Relaxed structures: ZnCdSn2O6

In ZnCdSn2O6, one Sn atom in 8 (site 2 of 2) was replaced by Ga or In. All runs used one cell of 40 atoms, in which the atoms and the lattice relaxed.

Ga substituting for Sn (site 2 of 2) in ZnCdSn2O6 (R3), 1 in 8, relaxed in PBEsol (Quantum ESPRESSO):
{"group": "R3", "cell": {"a": 10.763, "c": 14.321}, "sites": [["Cd", "3a", 0, 0, 0.3621], ["Cd", "9b", 0.1671, 0.8297, 0.7053], ["Ga", "3a", 0, 0, 0.1494], ["O", "9b", 0.0002, 0.6553, 0.2457], ["O", "9b", 0.0099, 0.1792, 0.579], ["O", "9b", 0.0316, 0.3522, 0.0845], ["O", "9b", 0.0324, 0.8586, 0.0865], ["O", "9b", 0.1495, 0.6818, 0.0856], ["O", "9b", 0.1545, 0.1358, 0.7519], ["O", "9b", 0.1552, 0.0062, 0.2432], ["O", "9b", 0.1666, 0.4878, 0.5783], ["Sn", "3a", 0, 0, 0.8499], ["Sn", "9b", 0.0019, 0.5012, 0.1531], ["Sn", "9b", 0.0066, 0.5025, 0.8507], ["Zn", "3a", 0, 0, 0.635], ["Zn", "9b", 0.0008, 0.4995, 0.6375]]}

In substituting for Sn (site 2 of 2) in ZnCdSn2O6 (R3), 1 in 8, relaxed in PBEsol (Quantum ESPRESSO):
{"group": "R3", "cell": {"a": 10.837, "c": 14.351}, "sites": [["Cd", "3a", 0, 0, 0.3612], ["Cd", "9b", 0.0003, 0.5, 0.3719], ["In", "3a", 0, 0, 0.1456], ["O", "9b", 0.0017, 0.6574, 0.2449], ["O", "9b", 0.0127, 0.1795, 0.58], ["O", "9b", 0.0302, 0.3532, 0.0864], ["O", "9b", 0.0381, 0.8479, 0.0805], ["O", "9b", 0.1526, 0.6798, 0.0869], ["O", "9b", 0.1543, 0.1349, 0.7524], ["O", "9b", 0.1617, 0.0046, 0.2447], ["O", "9b", 0.1689, 0.4881, 0.579], ["Sn", "3a", 0, 0, 0.8499], ["Sn", "9b", 0.0003, 0.4981, 0.8509], ["Sn", "9b", 0.001, 0.5022, 0.1538], ["Zn", "3a", 0, 0, 0.635], ["Zn", "9b", 0.0033, 0.5015, 0.6379]]}
